Crystal record: BeCuSn2As4 (I-42m)

BeCuSn2As4 was built from BeZnSn2As4 (I-42m) by replacing Zn by Cu.

Structure relaxed by r2SCAN in a DFT program. Relaxed separately: PBEsol and the machine-learned potential MACE-MPA-0.

Computing times, on virtual CPUs of a shared Intel Xeon server
Method | k-points | One run
r2SCAN | 9×9×9 | 2.1 min on 2 CPUs
PBEsol | 9×9×9 | 2.6 min on 1 CPU
HSE06 | 9×9×9 | 2.2 min on 16 CPUs
MACE-MPA-0 | n/a | under 1 s on 1 CPU
One run is the wall time to compute the 8-atom cell from scratch, at fixed geometry with those k-points, plus any analysis of its bands, orbitals and charges, which differs between methods.

The density of states is a broadened average over interpolated bands, and can be 20% or more from the value at the Fermi level itself.

The crystal is tetragonal (I-42m). Its primitive cell in extended XYZ format, in Å:
8
Lattice="-2.8692 2.8692 5.5973 2.8692 -2.8692 5.5973 2.8692 2.8692 -5.5973" pbc="T T T"
Be 0 0 0
Cu 0 0 5.597
As -1.481 1.481 6.74
As 1.481 1.481 4.454
As 1.481 -1.481 6.74
As 1.389 1.389 -1.143
Sn 2.869 0 2.799
Sn 0 2.869 2.799

Property | r2SCAN | PBEsol | MACE-MPA-0
Formation energy (eV/atom) | −0.120 | −0.043 | −0.098
Volume per atom (Å³) | 23.04 | 22.69 | 23.70
Bulk modulus (GPa) | n/a | 68 | 62
Density of states at E_F (states/eV per atom) | 0.48 | 0.47 | n/a
Shear modulus (GPa) | n/a | 24 | 27
Debye temperature from elasticity (K) | n/a | 245 | 262
Highest phonon at Γ (cm⁻¹) | 482 | 499 | 467

It has no band gap in r2SCAN, and the states at the Fermi level are mainly As p. It has none in HSE06 either.

At 0 K, r2SCAN finds no imaginary vibration at the zone centre.